Relaxed structures: Ge

In pure Ge, one Ge atom in 48 (site 1 of 2) was replaced by Mg, Pd or Bi. All runs used one cell of 48 atoms, in which the atoms and the lattice relaxed.

Mg substituting for Ge (site 1 of 2) in Ge (P43212), 1 in 48, relaxed in r2SCAN:
{"group": "C2", "cell": {"a": 14.104, "b": 16.894, "c": 10.986, "beta": 129.48}, "sites": [["Ge", "2a", 0, 0.5422, 0], ["Ge", "2b", 0, 0.2068, 0.5], ["Ge", "2b", 0, 0.7065, 0.5], ["Ge", "4c", 0.0716, 0.1125, 0.3989], ["Ge", "4c", 0.0738, 0.6135, 0.3992], ["Ge", "4c", 0.0742, 0.3847, 0.396], ["Ge", "4c", 0.0807, 0.8828, 0.4053], ["Ge", "4c", 0.0811, 0.7512, 0.9152], ["Ge", "4c", 0.0824, 0.2512, 0.9142], ["Ge", "4c", 0.1118, 0.7999, 0.7285], ["Ge", "4c", 0.1132, 0.2997, 0.7284], ["Ge", "4c", 0.1167, 0.4487, 0.2274], ["Ge", "4c", 0.1199, 0.9483, 0.2385], ["Ge", "4c", 0.1314, 0.1991, 0.2724], ["Ge", "4c", 0.1338, 0.6993, 0.2709], ["Ge", "4c", 0.1361, 0.5506, 0.7664], ["Ge", "4c", 0.1391, 0.051, 0.7759], ["Ge", "4c", 0.1665, 0.4983, 0.5811], ["Ge", "4c", 0.1674, 0.9985, 0.5874], ["Ge", "4c", 0.1723, 0.6357, 0.0987], ["Ge", "4c", 0.1777, 0.8637, 0.1074], ["Ge", "4c", 0.1798, 0.3658, 0.0999], ["Ge", "4c", 0.1891, 0.1456, 0.1185], ["Ge", "4c", 0.2479, 0.9584, 0.0041], ["Ge", "4c", 0.2482, 0.2916, 0.4995], ["Mg", "2a", 0, 0.0439, 0]]}

Mg substituting for Ge (site 1 of 2) in Ge (P43212), 1 in 48, relaxed in PBEsol:
{"group": "C2", "cell": {"a": 13.874, "b": 16.754, "c": 10.906, "beta": 129.27}, "sites": [["Ge", "2a", 0, 0.5439, 0], ["Ge", "2b", 0, 0.2054, 0.5], ["Ge", "2b", 0, 0.7022, 0.5], ["Ge", "4c", 0.0691, 0.3844, 0.3995], ["Ge", "4c", 0.0737, 0.882, 0.4043], ["Ge", "4c", 0.077, 0.7518, 0.9109], ["Ge", "4c", 0.0793, 0.1114, 0.4039], ["Ge", "4c", 0.0803, 0.2492, 0.9093], ["Ge", "4c", 0.0829, 0.6116, 0.4028], ["Ge", "4c", 0.1028, 0.9539, 0.2273], ["Ge", "4c", 0.1096, 0.4496, 0.2278], ["Ge", "4c", 0.1217, 0.2984, 0.73], ["Ge", "4c", 0.1228, 0.7945, 0.7328], ["Ge", "4c", 0.1254, 0.5437, 0.7617], ["Ge", "4c", 0.1332, 0.0498, 0.7757], ["Ge", "4c", 0.1375, 0.1973, 0.2729], ["Ge", "4c", 0.1413, 0.6995, 0.2728], ["Ge", "4c", 0.1666, 0.8658, 0.1019], ["Ge", "4c", 0.1689, 0.9965, 0.5926], ["Ge", "4c", 0.1701, 0.3655, 0.0959], ["Ge", "4c", 0.1749, 0.4972, 0.5896], ["Ge", "4c", 0.1769, 0.6356, 0.0966], ["Ge", "4c", 0.2197, 0.1554, 0.1345], ["Ge", "4c", 0.2473, 0.2931, 0.4981], ["Ge", "4c", 0.2481, 0.9558, 0.003], ["Mg", "2a", 0, 0.0644, 0]]}

Pd substituting for Ge (site 1 of 2) in Ge (P43212), 1 in 48, relaxed in r2SCAN:
{"group": "C2", "cell": {"a": 14.165, "b": 16.663, "c": 11.042, "beta": 129.59}, "sites": [["Ge", "2a", 0, 0.5427, 0], ["Ge", "2b", 0, 0.2091, 0.5], ["Ge", "2b", 0, 0.71, 0.5], ["Ge", "4c", 0.0687, 0.6163, 0.3949], ["Ge", "4c", 0.0715, 0.1141, 0.4007], ["Ge", "4c", 0.0716, 0.3842, 0.3906], ["Ge", "4c", 0.0787, 0.8874, 0.4007], ["Ge", "4c", 0.0796, 0.753, 0.9136], ["Ge", "4c", 0.0844, 0.2436, 0.9178], ["Ge", "4c", 0.111, 0.8025, 0.7286], ["Ge", "4c", 0.1157, 0.2991, 0.7341], ["Ge", "4c", 0.1164, 0.4488, 0.2265], ["Ge", "4c", 0.133, 0.1993, 0.2767], ["Ge", "4c", 0.133, 0.9569, 0.2503], ["Ge", "4c", 0.1338, 0.7004, 0.2709], ["Ge", "4c", 0.1392, 0.0518, 0.7748], ["Ge", "4c", 0.1397, 0.5525, 0.771], ["Ge", "4c", 0.1529, 0.4991, 0.5717], ["Ge", "4c", 0.1648, 0.1273, 0.1102], ["Ge", "4c", 0.1693, 0.0004, 0.59], ["Ge", "4c", 0.1722, 0.6372, 0.0993], ["Ge", "4c", 0.175, 0.8682, 0.1013], ["Ge", "4c", 0.1778, 0.3622, 0.0999], ["Ge", "4c", 0.2481, 0.4582, 0.9975], ["Ge", "4c", 0.2495, 0.2936, 0.5015], ["Pd", "2a", 0, 0.0257, 0]]}

Pd substituting for Ge (site 1 of 2) in Ge (P43212), 1 in 48, relaxed in PBEsol:
{"group": "C2", "cell": {"a": 13.875, "b": 16.544, "c": 10.959, "beta": 129.15}, "sites": [["Ge", "2a", 0, 0.5457, 0], ["Ge", "2b", 0, 0.2079, 0.5], ["Ge", "2b", 0, 0.7074, 0.5], ["Ge", "4c", 0.0644, 0.3837, 0.3903], ["Ge", "4c", 0.0739, 0.8864, 0.4086], ["Ge", "4c", 0.0753, 0.6163, 0.396], ["Ge", "4c", 0.0763, 0.7551, 0.9087], ["Ge", "4c", 0.0793, 0.1143, 0.4032], ["Ge", "4c", 0.0825, 0.2422, 0.9121], ["Ge", "4c", 0.1094, 0.4505, 0.2256], ["Ge", "4c", 0.1183, 0.8005, 0.7286], ["Ge", "4c", 0.1261, 0.2978, 0.7368], ["Ge", "4c", 0.1281, 0.9619, 0.2618], ["Ge", "4c", 0.1334, 0.0509, 0.7771], ["Ge", "4c", 0.1365, 0.552, 0.7739], ["Ge", "4c", 0.1402, 0.2015, 0.2768], ["Ge", "4c", 0.1404, 0.7022, 0.2709], ["Ge", "4c", 0.1518, 0.4987, 0.5738], ["Ge", "4c", 0.1602, 0.1236, 0.1011], ["Ge", "4c", 0.1618, 0.8717, 0.0971], ["Ge", "4c", 0.1683, 0.3609, 0.0962], ["Ge", "4c", 0.1721, 0.001, 0.5969], ["Ge", "4c", 0.1771, 0.6386, 0.0955], ["Ge", "4c", 0.2473, 0.4551, 0.9972], ["Ge", "4c", 0.2492, 0.2961, 0.5016], ["Pd", "2a", 0, 0.017, 0]]}

Bi substituting for Ge (site 1 of 2) in Ge (P43212), 1 in 48, relaxed in r2SCAN:
{"group": "C2", "cell": {"a": 14.186, "b": 16.976, "c": 11.017, "beta": 129.72}, "sites": [["Bi", "2a", 0, 0.0453, 0], ["Ge", "2a", 0, 0.5425, 0], ["Ge", "2b", 0, 0.2069, 0.5], ["Ge", "2b", 0, 0.7061, 0.5], ["Ge", "4c", 0.071, 0.1134, 0.3981], ["Ge", "4c", 0.0729, 0.6138, 0.3987], ["Ge", "4c", 0.0754, 0.3854, 0.3973], ["Ge", "4c", 0.0782, 0.8824, 0.4077], ["Ge", "4c", 0.0813, 0.2528, 0.9145], ["Ge", "4c", 0.0821, 0.7498, 0.9149], ["Ge", "4c", 0.111, 0.2999, 0.7276], ["Ge", "4c", 0.114, 0.7985, 0.7297], ["Ge", "4c", 0.117, 0.4496, 0.2285], ["Ge", "4c", 0.1271, 0.9406, 0.2445], ["Ge", "4c", 0.1328, 0.2002, 0.273], ["Ge", "4c", 0.1332, 0.6995, 0.2712], ["Ge", "4c", 0.135, 0.5497, 0.769], ["Ge", "4c", 0.1389, 0.0513, 0.7723], ["Ge", "4c", 0.1647, 0.4994, 0.5822], ["Ge", "4c", 0.1679, 0.9998, 0.5858], ["Ge", "4c", 0.1727, 0.6356, 0.1008], ["Ge", "4c", 0.1793, 0.3662, 0.1014], ["Ge", "4c", 0.1807, 0.8625, 0.1034], ["Ge", "4c", 0.1944, 0.1483, 0.1195], ["Ge", "4c", 0.2485, 0.9584, 0.0001], ["Ge", "4c", 0.2487, 0.2923, 0.5001]]}

Bi substituting for Ge (site 1 of 2) in Ge (P43212), 1 in 48, relaxed in PBEsol:
{"group": "C2", "cell": {"a": 13.921, "b": 16.903, "c": 10.92, "beta": 129.38}, "sites": [["Bi", "2a", 0, 0.0486, 0], ["Ge", "2a", 0, 0.5447, 0], ["Ge", "2b", 0, 0.2047, 0.5], ["Ge", "2b", 0, 0.7038, 0.5], ["Ge", "4c", 0.0703, 0.3857, 0.4008], ["Ge", "4c", 0.0728, 0.8821, 0.4115], ["Ge", "4c", 0.078, 0.2527, 0.9091], ["Ge", "4c", 0.0795, 0.1136, 0.4013], ["Ge", "4c", 0.0795, 0.7497, 0.9101], ["Ge", "4c", 0.0816, 0.6139, 0.402], ["Ge", "4c", 0.1098, 0.451, 0.2286], ["Ge", "4c", 0.1177, 0.2985, 0.728], ["Ge", "4c", 0.1195, 0.942, 0.2439], ["Ge", "4c", 0.1214, 0.797, 0.7303], ["Ge", "4c", 0.1275, 0.5469, 0.7685], ["Ge", "4c", 0.132, 0.0498, 0.7712], ["Ge", "4c", 0.1401, 0.7008, 0.2711], ["Ge", "4c", 0.1403, 0.2013, 0.2736], ["Ge", "4c", 0.1678, 0.4997, 0.5876], ["Ge", "4c", 0.1703, 0.3664, 0.0975], ["Ge", "4c", 0.1705, 0, 0.59], ["Ge", "4c", 0.1719, 0.8629, 0.0993], ["Ge", "4c", 0.1777, 0.6354, 0.0974], ["Ge", "4c", 0.2018, 0.1488, 0.1165], ["Ge", "4c", 0.2481, 0.9562, 0.9991], ["Ge", "4c", 0.2488, 0.2946, 0.5006]]}
